Relaxed structures: ScIn3Al4N8

One point defect at a time was put into ScIn3Al4N8: In vacancy (site 1 of 2); Sc-on-In antisite (site 2 of 2). The perfect cell has 32 atoms. Its lattice was held, and the atoms relaxed.

ScIn3Al4N8 (C2), relaxed in HSE06:
{"group": "C2", "cell": {"a": 6.632, "b": 9.132, "c": 6.632, "beta": 90.0}, "sites": [["Al", "2a", 0, 0.9995, 0], ["Al", "2b", 0, 0.5006, 0.5], ["Al", "4c", 0.2492, 0.75, 0.7502], ["In", "2a", 0, 0.4997, 0], ["In", "4c", 0.2494, 0.75, 0.2526], ["N", "4c", 0.0234, 0.8781, 0.767], ["N", "4c", 0.0238, 0.3749, 0.2736], ["N", "4c", 0.2269, 0.1257, 0.0219], ["N", "4c", 0.2324, 0.6213, 0.5253], ["Sc", "2b", 0, 0.0003, 0.5]]}

A neutral In vacancy (site 1 of 2) in ScIn3Al4N8 (C2), 32-atom cell, spin-polarized, relaxed in HSE06 (doubtful: the cell, or its vacuum, may be too small for this result):
31
Lattice="-6.6323 0 0.0001 3.3163 4.5659 -6.6325 3.3163 -4.5659 -6.6325" pbc="T T T"
N 5.772 -0.836 -11.692
N 4.166 -0.855 -11.491
N 1.824 1.036 -10.126
Sc -0.015 -0.004 -9.94
Al 3.448 0.053 -9.915
N -1.717 1.207 -9.7
N 3.2 -1.14 -8.478
Al 1.649 -2.268 -8.381
In -1.668 -2.352 -8.309
In 1.658 2.241 -8.299
Al -1.665 2.392 -8.266
N 0.112 -1.137 -8.212
N 3.421 3.458 -8.115
N -1.465 1.04 -6.944
N 1.764 -3.283 -6.809
Al 3.163 -4.505 -6.653
In 0.016 -4.526 -6.641
In -3.263 -0.065 -6.609
Al 0.031 -0.099 -6.641
N 1.531 1.043 -6.506
N -1.861 -3.495 -6.447
N -0.177 -1.156 -5.1
Al -1.652 -2.329 -4.964
Al 1.664 2.044 -4.965
In 1.659 -2.264 -4.933
N -3.136 -1.172 -4.792
N -4.884 1.009 -3.454
Al -3.26 0.017 -3.305
Sc -0.114 0.006 -3.329
N -1.776 1.092 -3.13
N -3.441 -1.133 -1.773

A neutral In vacancy (site 1 of 2) in ScIn3Al4N8 (C2), 32-atom cell, spin-polarized, relaxed in PBEsol (doubtful: the cell, or its vacuum, may be too small for this result):
31
Lattice="-6.6315 0 -0.0001 3.3156 4.5748 -6.6298 3.3156 -4.5748 -6.6298" pbc="T T T"
N 5.768 -0.832 -11.682
N 4.172 -0.855 -11.484
N 1.816 1.029 -10.129
Sc -0.025 0.006 -9.934
Al 3.444 0.057 -9.914
N -1.717 1.212 -9.702
N 3.195 -1.14 -8.478
Al 1.647 -2.251 -8.37
In -1.671 -2.353 -8.308
In 1.66 2.238 -8.302
N 0.107 -1.135 -8.214
Al -1.663 2.374 -8.233
N 3.423 3.466 -8.124
N -1.454 1.078 -6.889
N 1.758 -3.3 -6.82
Al 3.164 -4.525 -6.653
In 0.004 -4.546 -6.638
Al 0.008 -0.075 -6.635
In -3.226 -0.033 -6.61
N 1.539 1.038 -6.514
N -1.867 -3.503 -6.449
N -0.175 -1.159 -5.093
Al -1.651 -2.337 -4.964
Al 1.662 2.041 -4.972
In 1.661 -2.265 -4.942
N -3.133 -1.176 -4.796
N -4.888 1.002 -3.455
Al -3.273 0.001 -3.309
Sc -0.097 -0.014 -3.328
N -1.774 1.082 -3.112
N -3.439 -1.139 -1.782

A neutral In vacancy (site 1 of 2) in ScIn3Al4N8 (C2), 32-atom cell, spin-polarized, relaxed in r2SCAN (doubtful: the cell, or its vacuum, may be too small for this result):
31
Lattice="-6.6435 0 0 3.3217 4.5689 -6.6414 3.3217 -4.5689 -6.6414" pbc="T T T"
N 5.799 -0.845 -11.712
N 4.16 -0.863 -11.497
N 1.83 1.035 -10.145
Sc -0.017 -0.003 -9.953
Al 3.45 0.052 -9.926
N -1.727 1.207 -9.709
N 3.199 -1.139 -8.491
Al 1.652 -2.265 -8.392
In -1.672 -2.352 -8.321
In 1.661 2.242 -8.311
Al -1.668 2.39 -8.27
N 0.116 -1.136 -8.219
N 3.432 3.463 -8.127
N -1.46 1.051 -6.945
N 1.77 -3.291 -6.827
Al 3.171 -4.513 -6.663
In 0.009 -4.534 -6.648
In -3.258 -0.054 -6.616
Al 0.025 -0.091 -6.648
N -1.872 -3.496 -6.451
N 1.53 1.043 -6.511
N -0.182 -1.158 -5.111
Al -1.655 -2.332 -4.97
Al 1.666 2.047 -4.974
In 1.662 -2.265 -4.944
N -3.136 -1.175 -4.793
N -4.889 1.008 -3.465
Al -3.268 0.017 -3.313
Sc -0.11 0.004 -3.337
N -1.781 1.095 -3.135
N -3.451 -1.131 -1.786

A neutral Sc-on-In antisite (site 2 of 2) in ScIn3Al4N8 (C2), 32-atom cell, relaxed in HSE06:
32
Lattice="-6.6323 0 0.0001 3.3163 4.5659 -6.6325 3.3163 -4.5659 -6.6325" pbc="T T T"
N 3.481 -1.103 -11.49
N 1.774 1.111 -10.102
Sc 0.001 0.002 -9.941
Al 3.32 0.002 -9.948
N 4.86 1.11 -9.777
N 3.166 -1.153 -8.445
In -1.648 -2.298 -8.297
Al 1.656 -2.293 -8.289
Al -1.661 2.293 -8.291
In 1.653 2.298 -8.302
N 0.159 -1.118 -8.175
N 3.469 3.458 -8.18
N 1.771 -3.455 -6.787
N -1.504 1.15 -6.78
Al 0 -0.006 -6.632
In 3.316 -0.001 -6.632
Sc 0 4.564 -6.632
N -1.771 -3.455 -6.478
N 1.505 1.15 -6.485
N -0.159 -1.118 -5.09
N -3.469 3.458 -5.085
Al -1.655 -2.293 -4.976
In 1.649 -2.298 -4.968
In -1.653 2.298 -4.963
Al 1.661 2.293 -4.974
N -3.166 -1.153 -4.82
N -4.859 1.11 -3.488
Al -3.32 0.002 -3.316
Sc 0 0.002 -3.324
N -1.774 1.111 -3.163
N -3.48 -1.103 -1.774
Al 0 0.001 0

A neutral Sc-on-In antisite (site 2 of 2) in ScIn3Al4N8 (C2), 32-atom cell, relaxed in PBEsol:
32
Lattice="-6.6315 0 -0.0001 3.3156 4.5748 -6.6298 3.3156 -4.5748 -6.6298" pbc="T T T"
N 3.483 -1.099 -11.491
N 1.769 1.109 -10.098
Sc 0.001 0.001 -9.935
Al 3.32 0.003 -9.945
N 4.864 1.107 -9.769
N 3.165 -1.157 -8.443
In -1.647 -2.306 -8.297
Al 1.655 -2.3 -8.286
Al -1.662 2.3 -8.288
In 1.65 2.306 -8.3
N 0.16 -1.118 -8.176
N 3.469 3.47 -8.183
N 1.766 -3.466 -6.785
N -1.503 1.154 -6.777
Al 0 -0.007 -6.63
In 3.316 -0.002 -6.63
N -1.766 -3.466 -6.475
N 1.503 1.154 -6.483
N -0.161 -1.118 -5.084
N -3.469 3.47 -5.077
Al -1.655 -2.3 -4.974
In 1.647 -2.306 -4.963
In -1.65 2.306 -4.959
Al 1.661 2.3 -4.972
N -3.165 -1.157 -4.817
N -4.864 1.107 -3.491
Al -3.321 0.003 -3.315
Sc -0.001 0.001 -3.324
N -1.769 1.109 -3.162
N -3.483 -1.099 -1.769
Sc -3.316 -0.001 0
Al 0 0.001 0

A neutral Sc-on-In antisite (site 2 of 2) in ScIn3Al4N8 (C2), 32-atom cell, relaxed in r2SCAN:
32
Lattice="-6.6435 0 0 3.3217 4.5689 -6.6414 3.3217 -4.5689 -6.6414" pbc="T T T"
N 3.491 -1.102 -11.503
N 1.78 1.11 -10.12
Sc 0.001 0.002 -9.954
Al 3.326 0.003 -9.962
N 4.865 1.109 -9.785
N 3.166 -1.154 -8.462
In -1.651 -2.3 -8.309
Al 1.658 -2.295 -8.301
Al -1.664 2.295 -8.302
In 1.655 2.301 -8.313
N 0.164 -1.118 -8.183
N 3.48 3.462 -8.188
N 1.777 -3.458 -6.801
N -1.502 1.151 -6.794
Al 0 -0.006 -6.641
In 3.322 -0.001 -6.641
Sc 0 4.568 -6.641
N -1.777 -3.458 -6.482
N 1.502 1.151 -6.489
N -0.164 -1.118 -5.1
N -3.48 3.462 -5.095
Al -1.658 -2.295 -4.982
In 1.651 -2.3 -4.974
In -1.655 2.301 -4.97
Al 1.664 2.295 -4.981
N -3.166 -1.154 -4.821
N -4.865 1.109 -3.498
Al -3.326 0.003 -3.32
Sc -0.001 0.002 -3.329
N -1.78 1.11 -3.163
N -3.491 -1.102 -1.779
Al 0 0.001 0
